Relaxed structures: Cu2HgSnS4

In Cu2HgSnS4, every Sn atom was replaced by Ti or Pb. Each began in the structure of Cu2HgSnS4, and the atoms and the lattice relaxed within its symmetry.

Cu2HgTiS4 (I-42m), relaxed in r2SCAN (VASP):
{"group": "I-42m", "cell": {"a": 5.493, "c": 10.71}, "sites": [["Cu", "4d", 0, 0.5, 0.25], ["Hg", "2a", 0, 0, 0], ["S", "8i", 0.2286, 0.2286, 0.6358], ["Ti", "2b", 0, 0, 0.5]]}

Cu2HgTiS4 (I-42m), relaxed in PBEsol (GPAW):
{"group": "I-42m", "cell": {"a": 5.439, "c": 10.687}, "sites": [["Cu", "4d", 0, 0.5, 0.25], ["Hg", "2a", 0, 0, 0], ["S", "8i", 0.2292, 0.2292, 0.6364], ["Ti", "2b", 0, 0, 0.5]]}

Cu2HgPbS4 (I-42m), relaxed in PBEsol (GPAW):
{"group": "I-42m", "cell": {"a": 5.59, "c": 11.141}, "sites": [["Cu", "4d", 0, 0.5, 0.25], ["Hg", "2a", 0, 0, 0], ["Pb", "2b", 0, 0, 0.5], ["S", "8i", 0.2467, 0.2467, 0.1479]]}
